Relaxed structures from a DFT study of P on Zr's site in ZrSiO4 (I41/amd)

They can include metastable forms and reference structures, such as a clean host or a free molecule. Learned potentials proposed many of the starting structures, and made any amorphous part.

A periodic cell (O64PSi16Zr15, atomic moments summing to 0.8 μB), relaxed in r2SCAN:
96
Lattice="6.6226 -6.6226 5.988 6.6226 6.6226 5.988 -6.6226 -6.6226 5.988" pbc="T T T"
O -1.21 -1.613 2.684
O 1.23 -1.613 2.68
Zr 3.354 1.643 3.739
Si 0.01 -1.627 3.753
O 3.336 -2.887 4.135
O 3.381 -0.453 4.167
O 0 -2.845 4.83
O 0 -0.404 4.812
Zr 0.022 -4.967 5.239
Si 3.401 -1.687 5.239
O 2.106 1.635 5.648
O -4.526 -4.955 5.654
O -2.08 -4.974 5.659
O 2.131 -4.98 5.658
O 4.582 -4.945 5.664
O 4.543 1.656 5.653
P 6.827 -2.074 6.262
O 4.647 -1.798 6.289
O 2.159 -1.652 6.292
Si -3.299 -4.972 6.73
Si 3.349 -4.976 6.732
Zr 0.037 -1.655 6.734
Si 3.329 1.64 6.724
Zr 6.648 4.964 6.755
O 6.724 -3.585 7.03
O 6.646 -6.065 7.126
O 6.668 0.525 7.117
O 0.022 -6.197 7.158
O 0.017 -3.756 7.16
O 6.639 2.952 7.207
O -3.304 -6.195 7.801
O 3.357 -6.201 7.804
O -3.294 -3.756 7.808
O 3.312 -3.769 7.812
O 3.34 0.427 7.8
O 3.328 2.867 7.79
Zr -3.309 -8.286 8.224
Zr 3.338 -8.288 8.219
Si 0.023 -4.979 8.236
Si 6.661 -4.834 8.19
Zr 3.426 -1.676 8.221
Si 6.648 1.671 8.225
O -1.213 -8.296 8.636
O 1.238 -8.303 8.62
O -1.181 -1.683 8.639
O 1.254 -1.683 8.626
O 5.334 -1.674 8.824
O 7.975 -1.672 8.795
O 5.431 -4.844 9.239
O -1.197 -5.012 9.304
O 1.242 -5.007 9.303
O 7.873 -4.871 9.258
O 5.431 1.673 9.315
O 7.86 1.689 9.32
Si 0.016 -8.217 9.65
Zr 3.314 -4.959 9.723
Si 0.046 -1.727 9.705
Si 6.659 -1.634 9.7
Zr 3.353 1.624 9.712
Zr 9.935 1.652 9.718
O 3.295 -9.522 10.129
O 3.234 -7.077 10.172
O 3.273 -2.895 10.169
O 10.032 -2.89 10.179
O 3.274 -0.428 10.17
O 10.034 -0.428 10.178
O 0.043 -9.472 10.8
O 0.06 -7.125 10.827
O 0.031 -2.908 10.814
O 6.665 -2.852 10.817
O 0.032 -0.485 10.78
O 6.664 -0.418 10.806
Zr 0.023 -11.723 11.15
Si 3.231 -8.321 11.207
Zr 6.645 -4.928 11.202
Si 3.312 -1.662 11.219
Si 9.989 -1.659 11.234
Zr 0.025 -5.014 11.3
O 2.128 -4.959 11.641
O 4.562 -4.995 11.632
O 1.868 -8.482 12.206
O 4.391 -8.282 12.325
O 4.54 -1.66 12.284
O 8.759 -1.657 12.29
O 2.102 -1.648 12.311
O 11.199 -1.645 12.317
Si 3.341 -4.988 12.713
Zr 6.643 -1.652 12.662
O 6.635 -6.195 13.136
O 6.641 -3.749 13.13
O 3.307 -6.207 13.788
O 3.347 -3.762 13.781
Si 6.642 -4.971 14.191
Zr 3.308 -8.294 14.286
O 5.431 -4.964 15.281
O 7.855 -4.969 15.276
